Relaxed structures: Mg7CuO8

Hydrostatic pressure was applied to Mg7CuO8. The atoms and the lattice relaxed at each pressure.

Mg7CuO8 (R-3m), at 5 GPa, spin-polarized, relaxed in r2SCAN (VASP):
{"group": "R-3m", "cell": {"a": 2.943, "c": 57.619}, "sites": [["Cu", "3a", 0, 0, 0], ["Mg", "3b", 0, 0, 0.5], ["Mg", "6c", 0, 0, 0.125], ["Mg", "6c", 0, 0, 0.2499], ["Mg", "6c", 0, 0, 0.3751], ["O", "6c", 0, 0, 0.0626], ["O", "6c", 0, 0, 0.1875], ["O", "6c", 0, 0, 0.3117], ["O", "6c", 0, 0, 0.4376]]}

Mg7CuO8 (R-3m), at 5 GPa, spin-polarized, relaxed in PBEsol (VASP):
{"group": "R-3m", "cell": {"a": 2.952, "c": 57.679}, "sites": [["Cu", "3a", 0, 0, 0], ["Mg", "3b", 0, 0, 0.5], ["Mg", "6c", 0, 0, 0.125], ["Mg", "6c", 0, 0, 0.2501], ["Mg", "6c", 0, 0, 0.3748], ["O", "6c", 0, 0, 0.0624], ["O", "6c", 0, 0, 0.1875], ["O", "6c", 0, 0, 0.312], ["O", "6c", 0, 0, 0.4374]]}

Mg7CuO8 (R-3m), at 10 GPa, spin-polarized, relaxed in r2SCAN (VASP):
{"group": "R-3m", "cell": {"a": 2.919, "c": 57.156}, "sites": [["Cu", "3a", 0, 0, 0], ["Mg", "3b", 0, 0, 0.5], ["Mg", "6c", 0, 0, 0.1251], ["Mg", "6c", 0, 0, 0.2499], ["Mg", "6c", 0, 0, 0.3751], ["O", "6c", 0, 0, 0.0627], ["O", "6c", 0, 0, 0.1875], ["O", "6c", 0, 0, 0.3117], ["O", "6c", 0, 0, 0.4376]]}

Mg7CuO8 (R-3m), at 10 GPa, spin-polarized, relaxed in PBEsol (VASP):
{"group": "R-3m", "cell": {"a": 2.926, "c": 57.192}, "sites": [["Cu", "3a", 0, 0, 0], ["Mg", "3b", 0, 0, 0.5], ["Mg", "6c", 0, 0, 0.125], ["Mg", "6c", 0, 0, 0.25], ["Mg", "6c", 0, 0, 0.3749], ["O", "6c", 0, 0, 0.0625], ["O", "6c", 0, 0, 0.1875], ["O", "6c", 0, 0, 0.312], ["O", "6c", 0, 0, 0.4375]]}

Mg7CuO8 (R-3m), at 15 GPa, spin-polarized, relaxed in r2SCAN (VASP):
{"group": "R-3m", "cell": {"a": 2.897, "c": 56.736}, "sites": [["Cu", "3a", 0, 0, 0], ["Mg", "3b", 0, 0, 0.5], ["Mg", "6c", 0, 0, 0.1251], ["Mg", "6c", 0, 0, 0.2499], ["Mg", "6c", 0, 0, 0.3752], ["O", "6c", 0, 0, 0.0627], ["O", "6c", 0, 0, 0.1875], ["O", "6c", 0, 0, 0.3116], ["O", "6c", 0, 0, 0.4376]]}

Mg7CuO8 (R-3m), at 15 GPa, spin-polarized, relaxed in PBEsol (VASP):
{"group": "R-3m", "cell": {"a": 2.904, "c": 56.755}, "sites": [["Cu", "3a", 0, 0, 0], ["Mg", "3b", 0, 0, 0.5], ["Mg", "6c", 0, 0, 0.125], ["Mg", "6c", 0, 0, 0.25], ["Mg", "6c", 0, 0, 0.3749], ["O", "6c", 0, 0, 0.0625], ["O", "6c", 0, 0, 0.1875], ["O", "6c", 0, 0, 0.3119], ["O", "6c", 0, 0, 0.4375]]}
